LaYAuGe (Amm2)

LaYAuGe was built from LaYRhGe (Amm2) by replacing Rh by Au.

Method
The geometry is from PBEsol (our DFT code, 420 eV cutoff) under symmetry constraints. Values from the hybrid HSE06 (our DFT code) follow a separate relaxation.

Computing times, on virtual CPUs of a shared AMD EPYC server
Method | k-points | One run
PBEsol (our DFT code) | 8×9×9 | 42 s on 1 CPU
r2SCAN (our DFT code) | 8×9×9 | 63 s on 1 CPU
mBEEF (VASP) | 8×9×9 | not given
HSE06 (our DFT code) | 7×7×7 | 68 s on 4 CPUs
One run is the wall time to compute the 4-atom cell from scratch, at fixed geometry with those k-points, plus any analysis of its bands, orbitals and charges, which differs between methods.

The plasma energy is the unscreened one, from the bands' slopes on the Fermi surface, which was sampled on a fine grid of its own, and not on the k-mesh. It is not the plasmon's energy, which is shifted by transitions between bands. Among metals that have been measured, Drude fits to optical data mostly come within 10% of such values for simple and noble metals. They are up to about 40% lower for transition metals and their compounds, and lower still for strongly correlated ones. The mean over directions is a root mean square. Spin-orbit coupling can matter with Au: in tests on metals with 5d elements, it lowered the plasma energy by 5% typically and 17% at most. The resistivity is only the part that phonons cause in a perfect, ordered crystal, by the Boltzmann equation with harmonic phonons and no thermal expansion. In tests, half of 74 compounds measured 1.1 to 2 times r2SCAN's value, or 1.2 to 2.1 times PBEsol's, in part from their defects. A quarter measured more, carbides often several times as much, and a few about a third less than was computed. Spin-orbit coupling is left out, and can matter with Au: in tests with Ta, W, Re, Ir and Pt, leaving it out put the resistivity 4 to 36% low. The mean over directions is the inverse of the mean conductivity, and is near a polycrystal's value. HSE06 tends to make a metal's bands too wide and its moments too large, so a GGA is often nearer to measurement.

Structure
The crystal is orthorhombic (Amm2). Its primitive cell in extended XYZ format, in Å:
4
Lattice="4.3471 0 0 0 2.0754 5.5406 0 -2.0754 5.5406" pbc="T T T"
Ge 2.174 0 4.692
Y 2.174 0 7.931
Au 0 0 2.931
La 0 0 10.951

Properties
Property | PBEsol | HSE06
Formation energy (eV/atom) | −0.847 | −0.916
Volume per atom (Å³) | 24.99 | 26.04
Resistivity from phonons at 300 K (mean over directions), in μΩ cm | 75.9 | n/a
Drude plasma energy (mean over directions), in eV | 2.66 | n/a

It has no band gap in PBEsol. It has none in HSE06 either.

Stability
At 0 K, PBEsol finds no imaginary vibration in a supercell of 108 atoms.